Relaxed structures: Ti12AgIn3

One point defect at a time was put into Ti12AgIn3: Ti vacancy (site 1 of 5); In vacancy (site 1 of 2); Ag-on-In antisite (site 2 of 2). The perfect cell has 32 atoms. Its lattice was held, and the atoms relaxed.

Ti12AgIn3 (P4/mmm), relaxed in r2SCAN:
{"group": "P4/mmm", "cell": {"a": 4.134, "c": 16.543}, "sites": [["Ag", "1c", 0.5, 0.5, 0], ["In", "1d", 0.5, 0.5, 0.5], ["In", "2h", 0.5, 0.5, 0.2471], ["Ti", "1a", 0, 0, 0], ["Ti", "1b", 0, 0, 0.5], ["Ti", "2g", 0, 0, 0.2461], ["Ti", "4i", 0, 0.5, 0.1219], ["Ti", "4i", 0, 0.5, 0.374]]}

Ti12AgIn3 (P4/mmm), relaxed in PBEsol:
{"group": "P4/mmm", "cell": {"a": 4.092, "c": 16.367}, "sites": [["Ag", "1c", 0.5, 0.5, 0], ["In", "1d", 0.5, 0.5, 0.5], ["In", "2h", 0.5, 0.5, 0.2472], ["Ti", "1a", 0, 0, 0], ["Ti", "1b", 0, 0, 0.5], ["Ti", "2g", 0, 0, 0.2463], ["Ti", "4i", 0, 0.5, 0.1218], ["Ti", "4i", 0, 0.5, 0.3741]]}

Ti12AgIn3 (P4/mmm), relaxed in r2SCAN+D3(BJ):
{"group": "P4/mmm", "cell": {"a": 4.105, "c": 16.424}, "sites": [["Ag", "1c", 0.5, 0.5, 0], ["In", "1d", 0.5, 0.5, 0.5], ["In", "2h", 0.5, 0.5, 0.2471], ["Ti", "1a", 0, 0, 0], ["Ti", "1b", 0, 0, 0.5], ["Ti", "2g", 0, 0, 0.2461], ["Ti", "4i", 0, 0.5, 0.1219], ["Ti", "4i", 0, 0.5, 0.374]]}

A neutral Ti vacancy (site 1 of 5) in Ti12AgIn3 (P4/mmm), 32-atom cell, relaxed in r2SCAN:
{"group": "I4/mmm", "cell": {"a": 5.847, "c": 33.085}, "sites": [["Ag", "4c", 0, 0.5, 0], ["In", "4d", 0, 0.5, 0.25], ["In", "8g", 0, 0.5, 0.1218], ["Ti", "2b", 0, 0, 0.5], ["Ti", "4e", 0, 0, 0.123], ["Ti", "4e", 0, 0, 0.2477], ["Ti", "4e", 0, 0, 0.3818], ["Ti", "16m", 0.248, 0.248, 0.3136], ["Ti", "16m", 0.2492, 0.2492, 0.0591]]}

A neutral Ti vacancy (site 1 of 5) in Ti12AgIn3 (P4/mmm), 32-atom cell, relaxed in PBEsol:
{"group": "I4/mmm", "cell": {"a": 5.786, "c": 32.734}, "sites": [["Ag", "4c", 0, 0.5, 0], ["In", "4d", 0, 0.5, 0.25], ["In", "8g", 0, 0.5, 0.1218], ["Ti", "2b", 0, 0, 0.5], ["Ti", "4e", 0, 0, 0.1231], ["Ti", "4e", 0, 0, 0.2477], ["Ti", "4e", 0, 0, 0.3818], ["Ti", "16m", 0.2473, 0.2473, 0.3136], ["Ti", "16m", 0.2476, 0.2476, 0.0588]]}

A neutral In vacancy (site 1 of 2) in Ti12AgIn3 (P4/mmm), 32-atom cell, relaxed in r2SCAN:
{"group": "I4/mmm", "cell": {"a": 5.847, "c": 33.085}, "sites": [["Ag", "4e", 0, 0, 0.2502], ["In", "2a", 0, 0, 0], ["In", "4e", 0, 0, 0.1241], ["In", "4e", 0, 0, 0.3746], ["Ti", "4c", 0, 0.5, 0], ["Ti", "4d", 0, 0.5, 0.25], ["Ti", "8g", 0, 0.5, 0.125], ["Ti", "16m", 0.2437, 0.2437, 0.4386], ["Ti", "16m", 0.2486, 0.2486, 0.1882]]}

A neutral In vacancy (site 1 of 2) in Ti12AgIn3 (P4/mmm), 32-atom cell, relaxed in PBEsol:
{"group": "I4/mmm", "cell": {"a": 5.786, "c": 32.734}, "sites": [["Ag", "4e", 0, 0, 0.2507], ["In", "2a", 0, 0, 0], ["In", "4e", 0, 0, 0.1234], ["In", "4e", 0, 0, 0.3744], ["Ti", "4c", 0, 0.5, 0], ["Ti", "4d", 0, 0.5, 0.25], ["Ti", "8g", 0, 0.5, 0.1247], ["Ti", "16m", 0.2419, 0.2419, 0.4392], ["Ti", "16m", 0.2467, 0.2467, 0.1881]]}

A neutral Ag-on-In antisite (site 2 of 2) in Ti12AgIn3 (P4/mmm), 32-atom cell, relaxed in r2SCAN:
{"group": "I4mm", "cell": {"a": 5.847, "c": 33.085}, "sites": [["Ag", "2a", 0, 0, 0.0004], ["Ag", "2a", 0, 0, 0.1239], ["Ag", "2a", 0, 0, 0.5009], ["In", "2a", 0, 0, 0.2493], ["In", "2a", 0, 0, 0.3764], ["In", "2a", 0, 0, 0.6236], ["In", "2a", 0, 0, 0.7493], ["In", "2a", 0, 0, 0.8765], ["Ti", "4b", 0, 0.5, 0.001], ["Ti", "4b", 0, 0.5, 0.1231], ["Ti", "4b", 0, 0.5, 0.249], ["Ti", "4b", 0, 0.5, 0.3768], ["Ti", "8c", 0.2484, 0.2484, 0.0617], ["Ti", "8c", 0.2494, 0.2494, 0.4392], ["Ti", "8c", 0.2499, 0.2499, 0.6864], ["Ti", "8c", 0.2499, 0.2499, 0.8128]]}

A neutral Ag-on-In antisite (site 2 of 2) in Ti12AgIn3 (P4/mmm), 32-atom cell, relaxed in PBEsol:
{"group": "I4mm", "cell": {"a": 5.786, "c": 32.734}, "sites": [["Ag", "2a", 0, 0, 0.0002], ["Ag", "2a", 0, 0, 0.1239], ["Ag", "2a", 0, 0, 0.501], ["In", "2a", 0, 0, 0.2494], ["In", "2a", 0, 0, 0.3763], ["In", "2a", 0, 0, 0.6236], ["In", "2a", 0, 0, 0.7492], ["In", "2a", 0, 0, 0.8766], ["Ti", "4b", 0, 0.5, 0.001], ["Ti", "4b", 0, 0.5, 0.1231], ["Ti", "4b", 0, 0.5, 0.2491], ["Ti", "4b", 0, 0.5, 0.3767], ["Ti", "8c", 0.2479, 0.2479, 0.0616], ["Ti", "8c", 0.249, 0.249, 0.4393], ["Ti", "8c", 0.2496, 0.2496, 0.8127], ["Ti", "8c", 0.2497, 0.2497, 0.1864]]}

A neutral Ag-on-In antisite (site 2 of 2) in Ti12AgIn3 (P4/mmm), 32-atom cell, relaxed in r2SCAN+D3(BJ):
{"group": "I4mm", "cell": {"a": 5.805, "c": 32.849}, "sites": [["Ag", "2a", 0, 0, 0.0003], ["Ag", "2a", 0, 0, 0.1238], ["Ag", "2a", 0, 0, 0.5009], ["In", "2a", 0, 0, 0.2493], ["In", "2a", 0, 0, 0.3764], ["In", "2a", 0, 0, 0.6236], ["In", "2a", 0, 0, 0.7492], ["In", "2a", 0, 0, 0.8766], ["Ti", "4b", 0, 0.5, 0.001], ["Ti", "4b", 0, 0.5, 0.123], ["Ti", "4b", 0, 0.5, 0.249], ["Ti", "4b", 0, 0.5, 0.3768], ["Ti", "8c", 0.2483, 0.2483, 0.0617], ["Ti", "8c", 0.2493, 0.2493, 0.4393], ["Ti", "8c", 0.2498, 0.2498, 0.8128], ["Ti", "8c", 0.2499, 0.2499, 0.1863]]}
